TaNb2Ga3N6 (Cm)

TaNb2Ga3N6 was derived from TaNb2Al3N6 (Cm; itself made from NbN by substitution) by replacing Al by Ga.

We optimised the atoms and lattice with plane-wave PBEsol in Quantum ESPRESSO, keeping the symmetry. For comparison we relaxed it with the machine-learned potential MACE-MPA-0.

Computing times, on virtual CPUs of a shared server
Method | k-points | One run
PBEsol (Quantum ESPRESSO) | 9×9×4 | 2.1 min on 16 CPUs
TPSS (VASP) | 9×9×4 | not given
MACE-MPA-0 | n/a | under 1 s on 1 CPU
One run is the wall time to compute the 12-atom cell from scratch, at fixed geometry with those k-points, plus any analysis of its bands, orbitals and charges, which differs between methods.

The density of states is a broadened average over interpolated bands, and can be 20% or more from the value at the Fermi level itself.

Property | PBEsol | MACE-MPA-0
Formation energy (eV/atom) | −0.614 | −0.505
Volume per atom (Å³) | 11.85 | 12.11
Bulk modulus (GPa) | n/a | 149
Density of states within 0.4 eV of E_F (states/eV per atom) | 0.29 | n/a

It has no band gap in PBEsol.

At 0 K, MACE-MPA-0 finds it unstable, with imaginary vibration in a supercell of 24 atoms (down to 49i cm⁻¹).

data_TaNb2Ga3N6
_symmetry_space_group_name_H-M 'Cm'
_symmetry_Int_Tables_number 8
_cell_length_a 11.035
_cell_length_b 3.319
_cell_length_c 7.781
_cell_angle_alpha 90
_cell_angle_beta 93.49
_cell_angle_gamma 90
loop_
_atom_site_label
_atom_site_fract_x
_atom_site_fract_y
_atom_site_fract_z
N1 0.0109 0 0.6295
N2 0.7344 0 0.5944
N3 0.3769 0 0.3103
N4 0.1117 0 0.2708
N5 0.7051 0 0.9524
N6 0.406 0 0.8971
Ga1 0.8623 0 0.7746
Ga2 0.2318 0 0.4648
Ga3 0.9581 0 0.3901
Nb1 0.5783 0 0.7604
Nb2 0.5456 0 0.1036
Ta1 0.249 0 0.082